Relaxed structures: V4Mo3Ru2

Hydrostatic pressure was applied to V4Mo3Ru2. The atoms and the lattice relaxed at each pressure.

V4Mo3Ru2 (P-3m1), relaxed in PBEsol (VASP):
{"group": "P-3m1", "cell": {"a": 4.259, "c": 7.879}, "sites": [["Mo", "1a", 0, 0, 0], ["Mo", "2d", "1/3", "2/3", 0.4416], ["Ru", "2d", "1/3", "2/3", 0.7816], ["V", "2c", 0, 0, 0.3299], ["V", "2d", "1/3", "2/3", 0.1069]]}

V4Mo3Ru2 (P-3m1), relaxed in SOGGA (VASP):
{"group": "P-3m1", "cell": {"a": 4.25, "c": 7.86}, "sites": [["Mo", "1a", 0, 0, 0], ["Mo", "2d", "1/3", "2/3", 0.4417], ["Ru", "2d", "1/3", "2/3", 0.7814], ["V", "2c", 0, 0, 0.3299], ["V", "2d", "1/3", "2/3", 0.1069]]}

V4Mo3Ru2 (P-3m1), relaxed in AM05 (SIESTA):
{"group": "P-3m1", "cell": {"a": 4.263, "c": 7.883}, "sites": [["Mo", "1a", 0, 0, 0], ["Mo", "2d", "1/3", "2/3", 0.4416], ["Ru", "2d", "1/3", "2/3", 0.7812], ["V", "2c", 0, 0, 0.3296], ["V", "2d", "1/3", "2/3", 0.107]]}

V4Mo3Ru2 (P-3m1), at 2 GPa, relaxed in r2SCAN (VASP):
{"group": "P-3m1", "cell": {"a": 4.279, "c": 7.915}, "sites": [["Mo", "1a", 0, 0, 0], ["Mo", "2d", "1/3", "2/3", 0.4416], ["Ru", "2d", "1/3", "2/3", 0.782], ["V", "2c", 0, 0, 0.3299], ["V", "2d", "1/3", "2/3", 0.107]]}

V4Mo3Ru2 (P-3m1), at 2 GPa, relaxed in PBEsol (VASP):
{"group": "P-3m1", "cell": {"a": 4.248, "c": 7.859}, "sites": [["Mo", "1a", 0, 0, 0], ["Mo", "2d", "1/3", "2/3", 0.4415], ["Ru", "2d", "1/3", "2/3", 0.7816], ["V", "2c", 0, 0, 0.33], ["V", "2d", "1/3", "2/3", 0.1069]]}

V4Mo3Ru2 (P-3m1), at 2 GPa, relaxed in SOGGA (VASP):
{"group": "P-3m1", "cell": {"a": 4.24, "c": 7.841}, "sites": [["Mo", "1a", 0, 0, 0], ["Mo", "2d", "1/3", "2/3", 0.4416], ["Ru", "2d", "1/3", "2/3", 0.7813], ["V", "2c", 0, 0, 0.33], ["V", "2d", "1/3", "2/3", 0.1069]]}

V4Mo3Ru2 (P-3m1), at 2 GPa, relaxed in AM05 (SIESTA):
{"group": "P-3m1", "cell": {"a": 4.252, "c": 7.863}, "sites": [["Mo", "1a", 0, 0, 0], ["Mo", "2d", "1/3", "2/3", 0.4414], ["Ru", "2d", "1/3", "2/3", 0.7812], ["V", "2c", 0, 0, 0.3297], ["V", "2d", "1/3", "2/3", 0.107]]}

V4Mo3Ru2 (P-3m1), at 4 GPa, relaxed in r2SCAN (VASP):
{"group": "P-3m1", "cell": {"a": 4.269, "c": 7.895}, "sites": [["Mo", "1a", 0, 0, 0], ["Mo", "2d", "1/3", "2/3", 0.4415], ["Ru", "2d", "1/3", "2/3", 0.782], ["V", "2c", 0, 0, 0.33], ["V", "2d", "1/3", "2/3", 0.1071]]}

V4Mo3Ru2 (P-3m1), at 4 GPa, relaxed in PBEsol (VASP):
{"group": "P-3m1", "cell": {"a": 4.238, "c": 7.84}, "sites": [["Mo", "1a", 0, 0, 0], ["Mo", "2d", "1/3", "2/3", 0.4414], ["Ru", "2d", "1/3", "2/3", 0.7815], ["V", "2c", 0, 0, 0.3301], ["V", "2d", "1/3", "2/3", 0.1069]]}

V4Mo3Ru2 (P-3m1), at 4 GPa, relaxed in SOGGA (VASP):
{"group": "P-3m1", "cell": {"a": 4.23, "c": 7.822}, "sites": [["Mo", "1a", 0, 0, 0], ["Mo", "2d", "1/3", "2/3", 0.4415], ["Ru", "2d", "1/3", "2/3", 0.7813], ["V", "2c", 0, 0, 0.33], ["V", "2d", "1/3", "2/3", 0.1069]]}

V4Mo3Ru2 (P-3m1), at 4 GPa, relaxed in AM05 (SIESTA):
{"group": "P-3m1", "cell": {"a": 4.242, "c": 7.845}, "sites": [["Mo", "1a", 0, 0, 0], ["Mo", "2d", "1/3", "2/3", 0.4413], ["Ru", "2d", "1/3", "2/3", 0.7812], ["V", "2c", 0, 0, 0.3298], ["V", "2d", "1/3", "2/3", 0.107]]}

V4Mo3Ru2 (P-3m1), at 8 GPa, relaxed in r2SCAN (VASP):
{"group": "P-3m1", "cell": {"a": 4.249, "c": 7.858}, "sites": [["Mo", "1a", 0, 0, 0], ["Mo", "2d", "1/3", "2/3", 0.4413], ["Ru", "2d", "1/3", "2/3", 0.782], ["V", "2c", 0, 0, 0.3301], ["V", "2d", "1/3", "2/3", 0.1071]]}

V4Mo3Ru2 (P-3m1), at 8 GPa, relaxed in PBEsol (VASP):
{"group": "P-3m1", "cell": {"a": 4.219, "c": 7.803}, "sites": [["Mo", "1a", 0, 0, 0], ["Mo", "2d", "1/3", "2/3", 0.4412], ["Ru", "2d", "1/3", "2/3", 0.7815], ["V", "2c", 0, 0, 0.3302], ["V", "2d", "1/3", "2/3", 0.107]]}

V4Mo3Ru2 (P-3m1), at 8 GPa, relaxed in SOGGA (VASP):
{"group": "P-3m1", "cell": {"a": 4.211, "c": 7.786}, "sites": [["Mo", "1a", 0, 0, 0], ["Mo", "2d", "1/3", "2/3", 0.4413], ["Ru", "2d", "1/3", "2/3", 0.7813], ["V", "2c", 0, 0, 0.3302], ["V", "2d", "1/3", "2/3", 0.107]]}

V4Mo3Ru2 (P-3m1), at 8 GPa, relaxed in AM05 (SIESTA):
{"group": "P-3m1", "cell": {"a": 4.222, "c": 7.811}, "sites": [["Mo", "1a", 0, 0, 0], ["Mo", "2d", "1/3", "2/3", 0.4411], ["Ru", "2d", "1/3", "2/3", 0.7812], ["V", "2c", 0, 0, 0.3299], ["V", "2d", "1/3", "2/3", 0.107]]}
